Relaxed structures: MgTeMoO6

Biaxial strain was applied to MgTeMoO6 in the (001) plane. Positive strain is tensile. The atoms and the rest of the lattice relaxed, so that the only stress is the imposed one.

MgTeMoO6 (P21212), relaxed in r2SCAN+rVV10 (VASP):
{"group": "P2_12_12", "cell": {"a": 5.017, "b": 5.248, "c": 8.795}, "sites": [["Mg", "2a", 0, 0, 0.0317], ["Mo", "2b", 0, 0.5, 0.689], ["O", "4c", 0.1491, 0.2819, 0.5716], ["O", "4c", 0.2234, 0.6709, 0.1064], ["O", "4c", 0.2335, 0.1733, 0.2066], ["Te", "2b", 0, 0.5, 0.2471]]}

MgTeMoO6 (P21212), relaxed in rev-vdW-DF2 (VASP):
{"group": "P2_12_12", "cell": {"a": 5.052, "b": 5.294, "c": 8.86}, "sites": [["Mg", "2a", 0, 0, 0.0315], ["Mo", "2b", 0, 0.5, 0.689], ["O", "4c", 0.1499, 0.2828, 0.5717], ["O", "4c", 0.2238, 0.6723, 0.1063], ["O", "4c", 0.2348, 0.1724, 0.2072], ["Te", "2b", 0, 0.5, 0.2479]]}

MgTeMoO6 (P21212), +1% biaxial strain in the (001) plane, relaxed in r2SCAN+rVV10 (VASP):
{"group": "P2_12_12", "cell": {"a": 5.068, "b": 5.3, "c": 8.742}, "sites": [["Mg", "2a", 0, 0, 0.0323], ["Mo", "2b", 0, 0.5, 0.6897], ["O", "4c", 0.1486, 0.2852, 0.5713], ["O", "4c", 0.2216, 0.6702, 0.106], ["O", "4c", 0.2341, 0.1741, 0.2071], ["Te", "2b", 0, 0.5, 0.2468]]}

MgTeMoO6 (P21212), +1% biaxial strain in the (001) plane, relaxed in rev-vdW-DF2 (VASP):
{"group": "P2_12_12", "cell": {"a": 5.102, "b": 5.347, "c": 8.81}, "sites": [["Mg", "2a", 0, 0, 0.0321], ["Mo", "2b", 0, 0.5, 0.6896], ["O", "4c", 0.1492, 0.2859, 0.5715], ["O", "4c", 0.222, 0.6715, 0.1057], ["O", "4c", 0.2354, 0.1731, 0.2076], ["Te", "2b", 0, 0.5, 0.2474]]}

MgTeMoO6 (P21212), +2% biaxial strain in the (001) plane, relaxed in r2SCAN+rVV10 (VASP):
{"group": "P2_12_12", "cell": {"a": 5.118, "b": 5.353, "c": 8.7}, "sites": [["Mg", "2a", 0, 0, 0.033], ["Mo", "2b", 0, 0.5, 0.6905], ["O", "4c", 0.1478, 0.2881, 0.5714], ["O", "4c", 0.2197, 0.6693, 0.1054], ["O", "4c", 0.2346, 0.1746, 0.2075], ["Te", "2b", 0, 0.5, 0.2463]]}

MgTeMoO6 (P21212), +2% biaxial strain in the (001) plane, relaxed in rev-vdW-DF2 (VASP):
{"group": "P2_12_12", "cell": {"a": 5.153, "b": 5.4, "c": 8.765}, "sites": [["Mg", "2a", 0, 0, 0.0329], ["Mo", "2b", 0, 0.5, 0.6902], ["O", "4c", 0.1483, 0.2888, 0.5712], ["O", "4c", 0.2202, 0.6706, 0.1051], ["O", "4c", 0.236, 0.1734, 0.2081], ["Te", "2b", 0, 0.5, 0.2469]]}

MgTeMoO6 (P21212), +3% biaxial strain in the (001) plane, relaxed in r2SCAN+rVV10 (VASP):
{"group": "P2_12_12", "cell": {"a": 5.168, "b": 5.405, "c": 8.66}, "sites": [["Mg", "2a", 0, 0, 0.0339], ["Mo", "2b", 0, 0.5, 0.6911], ["O", "4c", 0.1468, 0.2909, 0.5713], ["O", "4c", 0.2179, 0.6683, 0.1048], ["O", "4c", 0.235, 0.1747, 0.208], ["Te", "2b", 0, 0.5, 0.2457]]}

MgTeMoO6 (P21212), +3% biaxial strain in the (001) plane, relaxed in rev-vdW-DF2 (VASP):
{"group": "P2_12_12", "cell": {"a": 5.203, "b": 5.453, "c": 8.723}, "sites": [["Mg", "2a", 0, 0, 0.0338], ["Mo", "2b", 0, 0.5, 0.6906], ["O", "4c", 0.1471, 0.2915, 0.571], ["O", "4c", 0.2184, 0.6696, 0.1046], ["O", "4c", 0.2365, 0.1734, 0.2086], ["Te", "2b", 0, 0.5, 0.2464]]}

MgTeMoO6 (P21212), +3% biaxial strain in the (001) plane, other dimensions held, relaxed in r2SCAN+rVV10 (VASP):
{"group": "P2_12_12", "cell": {"a": 5.168, "b": 5.405, "c": 8.792}, "sites": [["Mg", "2a", 0, 0, 0.0341], ["Mo", "2b", 0, 0.5, 0.6929], ["O", "4c", 0.1466, 0.2904, 0.5753], ["O", "4c", 0.2175, 0.6677, 0.1034], ["O", "4c", 0.2348, 0.1741, 0.2068], ["Te", "2b", 0, 0.5, 0.2427]]}

MgTeMoO6 (P21212), +3% biaxial strain in the (001) plane, other dimensions held, relaxed in rev-vdW-DF2 (VASP):
{"group": "P2_12_12", "cell": {"a": 5.203, "b": 5.453, "c": 8.86}, "sites": [["Mg", "2a", 0, 0, 0.034], ["Mo", "2b", 0, 0.5, 0.6926], ["O", "4c", 0.1471, 0.291, 0.5752], ["O", "4c", 0.2179, 0.669, 0.103], ["O", "4c", 0.2363, 0.1728, 0.2074], ["Te", "2b", 0, 0.5, 0.2431]]}
